Relaxed structures: YSc3AlN5

Biaxial strain was applied to YSc3AlN5 in the (010) plane. Positive strain is tensile. Indices refer to the conventional cell of the ordered crystal (Imm2). The atoms and the rest of the lattice relaxed, so that the only stress is the imposed one.

YSc3AlN5 (Imm2), relaxed in r2SCAN (VASP):
{"group": "Imm2", "cell": {"a": 3.163, "b": 4.59, "c": 15.892}, "sites": [["Al", "2a", 0, 0, 0.1984], ["N", "2b", 0, 0.5, 0.0064], ["N", "2b", 0, 0.5, 0.2007], ["N", "2b", 0, 0.5, 0.4011], ["N", "2b", 0, 0.5, 0.6074], ["N", "2b", 0, 0.5, 0.785], ["Sc", "2a", 0, 0, 0.0057], ["Sc", "2a", 0, 0, 0.6041], ["Sc", "2a", 0, 0, 0.7941], ["Y", "2a", 0, 0, 0.397]]}

YSc3AlN5 (Imm2), relaxed in PBEsol (VASP):
{"group": "Imm2", "cell": {"a": 3.147, "b": 4.558, "c": 15.78}, "sites": [["Al", "2a", 0, 0, 0.1983], ["N", "2b", 0, 0.5, 0.0065], ["N", "2b", 0, 0.5, 0.2007], ["N", "2b", 0, 0.5, 0.4011], ["N", "2b", 0, 0.5, 0.6068], ["N", "2b", 0, 0.5, 0.7857], ["Sc", "2a", 0, 0, 0.0056], ["Sc", "2a", 0, 0, 0.6039], ["Sc", "2a", 0, 0, 0.7945], ["Y", "2a", 0, 0, 0.397]]}

YSc3AlN5 (Imm2), -1.2% biaxial strain in the (010) plane, relaxed in r2SCAN (VASP):
{"group": "Imm2", "cell": {"a": 3.125, "b": 4.626, "c": 15.702}, "sites": [["Al", "2a", 0, 0, 0.1982], ["N", "2b", 0, 0.5, 0.0063], ["N", "2b", 0, 0.5, 0.2008], ["N", "2b", 0, 0.5, 0.4012], ["N", "2b", 0, 0.5, 0.6075], ["N", "2b", 0, 0.5, 0.7846], ["Sc", "2a", 0, 0, 0.0057], ["Sc", "2a", 0, 0, 0.6041], ["Sc", "2a", 0, 0, 0.7948], ["Y", "2a", 0, 0, 0.3967]]}

YSc3AlN5 (Imm2), -1.2% biaxial strain in the (010) plane, relaxed in PBEsol (VASP):
{"group": "Imm2", "cell": {"a": 3.109, "b": 4.592, "c": 15.59}, "sites": [["Al", "2a", 0, 0, 0.198], ["N", "2b", 0, 0.5, 0.0064], ["N", "2b", 0, 0.5, 0.2008], ["N", "2b", 0, 0.5, 0.4011], ["N", "2b", 0, 0.5, 0.6069], ["N", "2b", 0, 0.5, 0.7853], ["Sc", "2a", 0, 0, 0.0055], ["Sc", "2a", 0, 0, 0.604], ["Sc", "2a", 0, 0, 0.7951], ["Y", "2a", 0, 0, 0.3967]]}

YSc3AlN5 (Imm2), +1.2% biaxial strain in the (010) plane, relaxed in r2SCAN (VASP):
{"group": "Imm2", "cell": {"a": 3.201, "b": 4.556, "c": 16.083}, "sites": [["Al", "2a", 0, 0, 0.1987], ["N", "2b", 0, 0.5, 0.0065], ["N", "2b", 0, 0.5, 0.2006], ["N", "2b", 0, 0.5, 0.4011], ["N", "2b", 0, 0.5, 0.6072], ["N", "2b", 0, 0.5, 0.7854], ["Sc", "2a", 0, 0, 0.0057], ["Sc", "2a", 0, 0, 0.604], ["Sc", "2a", 0, 0, 0.7935], ["Y", "2a", 0, 0, 0.3973]]}

YSc3AlN5 (Imm2), +1.2% biaxial strain in the (010) plane, relaxed in PBEsol (VASP):
{"group": "Imm2", "cell": {"a": 3.184, "b": 4.526, "c": 15.969}, "sites": [["Al", "2a", 0, 0, 0.1985], ["N", "2b", 0, 0.5, 0.0066], ["N", "2b", 0, 0.5, 0.2006], ["N", "2b", 0, 0.5, 0.4011], ["N", "2b", 0, 0.5, 0.6067], ["N", "2b", 0, 0.5, 0.7861], ["Sc", "2a", 0, 0, 0.0055], ["Sc", "2a", 0, 0, 0.6038], ["Sc", "2a", 0, 0, 0.7939], ["Y", "2a", 0, 0, 0.3972]]}

YSc3AlN5 (Imm2), +2.4% biaxial strain in the (010) plane, relaxed in r2SCAN (VASP):
{"group": "Imm2", "cell": {"a": 3.239, "b": 4.524, "c": 16.274}, "sites": [["Al", "2a", 0, 0, 0.1988], ["N", "2b", 0, 0.5, 0.0066], ["N", "2b", 0, 0.5, 0.2005], ["N", "2b", 0, 0.5, 0.4013], ["N", "2b", 0, 0.5, 0.6071], ["N", "2b", 0, 0.5, 0.7857], ["Sc", "2a", 0, 0, 0.0057], ["Sc", "2a", 0, 0, 0.6039], ["Sc", "2a", 0, 0, 0.7928], ["Y", "2a", 0, 0, 0.3975]]}

YSc3AlN5 (Imm2), +2.4% biaxial strain in the (010) plane, relaxed in PBEsol (VASP):
{"group": "Imm2", "cell": {"a": 3.222, "b": 4.496, "c": 16.158}, "sites": [["Al", "2a", 0, 0, 0.1986], ["N", "2b", 0, 0.5, 0.0067], ["N", "2b", 0, 0.5, 0.2006], ["N", "2b", 0, 0.5, 0.4014], ["N", "2b", 0, 0.5, 0.6066], ["N", "2b", 0, 0.5, 0.7866], ["Sc", "2a", 0, 0, 0.0054], ["Sc", "2a", 0, 0, 0.6036], ["Sc", "2a", 0, 0, 0.7931], ["Y", "2a", 0, 0, 0.3974]]}

YSc3AlN5 (Imm2), +2.4% biaxial strain in the (010) plane, other dimensions held, relaxed in r2SCAN (VASP):
{"group": "Imm2", "cell": {"a": 3.239, "b": 4.59, "c": 16.274}, "sites": [["Al", "2a", 0, 0, 0.1989], ["N", "2b", 0, 0.5, 0.0065], ["N", "2b", 0, 0.5, 0.2006], ["N", "2b", 0, 0.5, 0.4011], ["N", "2b", 0, 0.5, 0.607], ["N", "2b", 0, 0.5, 0.7856], ["Sc", "2a", 0, 0, 0.0057], ["Sc", "2a", 0, 0, 0.604], ["Sc", "2a", 0, 0, 0.7931], ["Y", "2a", 0, 0, 0.3975]]}

YSc3AlN5 (Imm2), +2.4% biaxial strain in the (010) plane, other dimensions held, relaxed in PBEsol (VASP):
{"group": "Imm2", "cell": {"a": 3.222, "b": 4.558, "c": 16.158}, "sites": [["Al", "2a", 0, 0, 0.1987], ["N", "2b", 0, 0.5, 0.0066], ["N", "2b", 0, 0.5, 0.2006], ["N", "2b", 0, 0.5, 0.4012], ["N", "2b", 0, 0.5, 0.6065], ["N", "2b", 0, 0.5, 0.7864], ["Sc", "2a", 0, 0, 0.0055], ["Sc", "2a", 0, 0, 0.6037], ["Sc", "2a", 0, 0, 0.7934], ["Y", "2a", 0, 0, 0.3975]]}
